Relaxed structures: TiHf2C2N

In TiHf2C2N, every Ti atom was replaced by Zr or Nb. Each began in the structure of TiHf2C2N, and the atoms and the lattice relaxed within its symmetry.

TiHf2C2N (P3m1), relaxed in PBEsol (VASP):
{"group": "P3m1", "cell": {"a": 3.172, "c": 7.741}, "sites": [["C", "1b", "1/3", "2/3", 0.4854], ["C", "1c", "2/3", "1/3", 0.8381], ["Hf", "1a", 0, 0, 0.6608], ["Hf", "1b", "1/3", "2/3", 0.0047], ["N", "1a", 0, 0, 0.1738], ["Ti", "1c", "2/3", "1/3", 0.3371]]}

TiHf2C2N (P3m1), relaxed in revPBE (Quantum ESPRESSO):
{"group": "P3m1", "cell": {"a": 3.216, "c": 7.849}, "sites": [["C", "1b", "1/3", "2/3", 0.4856], ["C", "1c", "2/3", "1/3", 0.8382], ["Hf", "1a", 0, 0, 0.6608], ["Hf", "1b", "1/3", "2/3", 0.0038], ["N", "1a", 0, 0, 0.1731], ["Ti", "1c", "2/3", "1/3", 0.3385]]}

ZrHf2C2N (P3m1), relaxed in PBEsol (VASP):
{"group": "P3m1", "cell": {"a": 3.249, "c": 7.951}, "sites": [["C", "1b", "1/3", "2/3", 0.4991], ["C", "1c", "2/3", "1/3", 0.8384], ["Hf", "1a", 0, 0, 0.6673], ["Hf", "1b", "1/3", "2/3", 0.9961], ["N", "1a", 0, 0, 0.1624], ["Zr", "1c", "2/3", "1/3", 0.3367]]}

NbHf2C2N (P3m1), relaxed in PBEsol (VASP):
{"group": "P3m1", "cell": {"a": 3.204, "c": 7.809}, "sites": [["C", "1b", "1/3", "2/3", 0.4918], ["C", "1c", "2/3", "1/3", 0.8389], ["Hf", "1a", 0, 0, 0.6618], ["Hf", "1b", "1/3", "2/3", 0.001], ["N", "1a", 0, 0, 0.1688], ["Nb", "1c", "2/3", "1/3", 0.3377]]}

NbHf2C2N (P3m1), relaxed in revPBE (Quantum ESPRESSO):
{"group": "P3m1", "cell": {"a": 3.246, "c": 7.912}, "sites": [["C", "1b", "1/3", "2/3", 0.4915], ["C", "1c", "2/3", "1/3", 0.8393], ["Hf", "1a", 0, 0, 0.6612], ["Hf", "1b", "1/3", "2/3", 0.9999], ["N", "1a", 0, 0, 0.1685], ["Nb", "1c", "2/3", "1/3", 0.3395]]}

NbHf2C2N (P3m1), relaxed in r2SCAN (VASP):
{"group": "P3m1", "cell": {"a": 3.231, "c": 7.877}, "sites": [["C", "1b", "1/3", "2/3", 0.4945], ["C", "1c", "2/3", "1/3", 0.8398], ["Hf", "1a", 0, 0, 0.6614], ["Hf", "1b", "1/3", "2/3", 0.9995], ["N", "1a", 0, 0, 0.1647], ["Nb", "1c", "2/3", "1/3", 0.3402]]}

ZrHf2C2N (P3m1), held on the lattice of TiHf2C2N, relaxed in PBEsol (VASP):
{"group": "P3m1", "cell": {"a": 3.172, "c": 7.741}, "sites": [["C", "1b", "1/3", "2/3", 0.4992], ["C", "1c", "2/3", "1/3", 0.8379], ["Hf", "1a", 0, 0, 0.6675], ["Hf", "1b", "1/3", "2/3", 0.9971], ["N", "1a", 0, 0, 0.1628], ["Zr", "1c", "2/3", "1/3", 0.3355]]}
